Relaxed structures: GeSi9

One point defect at a time was put into GeSi9: Si vacancy (site 7 of 9); Ge-on-Si antisite (site 7 of 9). The perfect cell has 30 atoms. Its lattice was held, and the atoms relaxed.

A neutral Si vacancy (site 7 of 9) in GeSi9 (Cm), 30-atom cell, spin-polarized, relaxed in PBE (GPAW):
29
Lattice="-6.4519 -5.8383 0.0007 -6.4519 5.8383 0.0007 4.6931 0 -8.292" pbc="T T T"
Ge -3.497 -3.908 -7.461
Ge -3.497 3.908 -7.461
Ge -3.693 0 -7.209
Si -1.067 -3.907 -7.03
Si -1.217 0 -7.031
Si -1.067 3.907 -7.03
Si -0.582 -1.932 -5.799
Si -6.86 0 -5.788
Si -0.582 1.932 -5.799
Si -4.699 -3.885 -5.354
Si -4.699 3.885 -5.354
Si -4.164 -1.883 -4.212
Si -4.164 1.883 -4.212
Si -10.52 0 -4.136
Si -1.818 -1.934 -3.76
Si -8.145 0 -3.755
Si -1.818 1.934 -3.76
Si -7.639 -1.945 -2.488
Si -1.176 0 -2.528
Si -7.639 1.945 -2.488
Si -5.288 -1.937 -2.114
Si -11.72 0 -2.073
Si -5.288 1.937 -2.114
Si -4.67 -3.878 -0.852
Si -4.67 3.878 -0.852
Si -4.739 0 -0.836
Si -2.37 0 -0.472
Si -8.795 -1.907 -0.411
Si -8.795 1.907 -0.411

A neutral Ge-on-Si antisite (site 7 of 9) in GeSi9 (Cm), 30-atom cell, relaxed in PBE (GPAW):
30
Lattice="-6.4519 -5.8383 0.0007 -6.4519 5.8383 0.0007 4.6931 0 -8.292" pbc="T T T"
Ge -3.521 -3.887 -7.465
Ge -3.494 0 -7.5
Ge -3.521 3.887 -7.465
Si -1.137 -3.889 -7.041
Si -1.116 0 -7.047
Si -1.137 3.889 -7.041
Si -0.578 -1.946 -5.798
Si -7.075 0 -5.801
Si -0.578 1.946 -5.798
Si -4.705 -3.899 -5.346
Ge -4.704 0 -5.346
Si -4.705 3.899 -5.346
Si -4.097 -1.981 -4.102
Si -10.567 0 -4.12
Si -4.097 1.981 -4.102
Si -1.756 -1.949 -3.739
Si -8.225 0 -3.733
Si -1.756 1.949 -3.739
Si -7.618 -1.947 -2.512
Si -1.176 0 -2.51
Si -7.618 1.947 -2.512
Si -5.287 -1.95 -2.055
Si 1.155 0 -2.066
Si -5.287 1.95 -2.055
Si -4.702 -3.898 -0.831
Si -4.687 0 -0.838
Si -4.702 3.898 -0.831
Si -8.815 -1.948 -0.473
Si -2.356 0 -0.461
Si -8.815 1.948 -0.473
